LaIr3Ni2 (P6/mmm)

The starting structure is a calculated one from the Open Quantum Materials Database.

How was it computed?
The geometry is from r2SCAN (our DFT code, 500 eV cutoff) under symmetry constraints. Values from PBEsol (our DFT code) follow a separate relaxation.

Computing times, on virtual CPUs of a shared AMD EPYC server
Method | k-points | One run
r2SCAN (our DFT code) | 8×8×9 | 38 s on 1 CPU
PBEsol (our DFT code) | 8×8×9 | 21 s on 1 CPU
MS-PBEl (VASP) | 8×8×9 | not given
r2SCAN+rVV10 (VASP) | 8×8×9 | not given
HSE06 (our DFT code) | 7×7×7 | 52 s on 4 CPUs
PBEsol+DMFT (w2dynamics) | 12×10×10 | not given
One run is the wall time to compute the 6-atom cell from scratch, at fixed geometry with those k-points, plus any analysis of its bands, orbitals and charges, which differs between methods. DMFT's k-points and times are for primitive cells, which can have fewer atoms, and one run covers its bands and all the iterations of its loop.

The properties listed below are for a state with no moment on Ni. The plasma energy is the unscreened one, from the bands' slopes on the Fermi surface, which was sampled on a fine grid of its own, and not on the k-mesh. It is not the plasmon's energy, which is shifted by transitions between bands. Among metals that have been measured, Drude fits to optical data mostly come within 10% of such values for simple and noble metals. They are up to about 40% lower for transition metals and their compounds, and lower still for strongly correlated ones. The mean over directions is a root mean square. Spin-orbit coupling can matter with Ir: in tests on metals with 5d elements, it lowered the plasma energy by 5% typically and 17% at most. The resistivity is only the part that phonons cause in a perfect, ordered crystal, by the Boltzmann equation with harmonic phonons and no thermal expansion. In tests, half of 74 compounds measured 1.1 to 2 times r2SCAN's value, or 1.2 to 2.1 times PBEsol's, in part from their defects. A quarter measured more, carbides often several times as much, and a few about a third less than was computed. Spin-orbit coupling is left out, and can matter with Ir: in tests with Ta, W, Re, Ir and Pt, leaving it out put the resistivity 4 to 36% low. The mean over directions is the inverse of the mean conductivity, and is near a polycrystal's value.

What does the calculation predict?
Property | Method and value
Formation energy (eV/atom) | r2SCAN gives −0.451, PBEsol gives −0.390
Volume per atom (Å³) | r2SCAN gives 16.20, PBEsol gives 15.92
Resistivity from phonons at 300 K (mean over directions), in μΩ cm | r2SCAN gives 24.6, PBEsol gives 24.0
Drude plasma energy (mean over directions), in eV | r2SCAN gives 4.78, PBEsol gives 4.72

It has no band gap in r2SCAN, and the states at the Fermi level are mainly Ir d and Ni d. It has none in HSE06 either. Dynamical mean-field theory (PBEsol+DMFT in w2dynamics; U = 8.5 eV and J = 0.93 eV on Ni d; no 4f states) describes the paramagnet at 600 K. Such results depend on U and J. The paramagnet is a Fermi liquid. It has a mass enhancement of 1.2 and no large unscreened d moment.

What is known of its stability?
At 0 K, r2SCAN finds no imaginary vibration in a supercell of 72 atoms.

Where are the atoms?
The crystal is hexagonal (P6/mmm). Its primitive cell in POSCAR format:
LaIr3Ni2
1.0
5.2746 0 0
-2.6373 4.5679 0
0 0 4.0352
Ni La Ir
2 1 3
Direct
0.3333 0.6667 0
0.6667 0.3333 0
0 0 0
0.5 0 0.5
0.5 0.5 0.5
0 0.5 0.5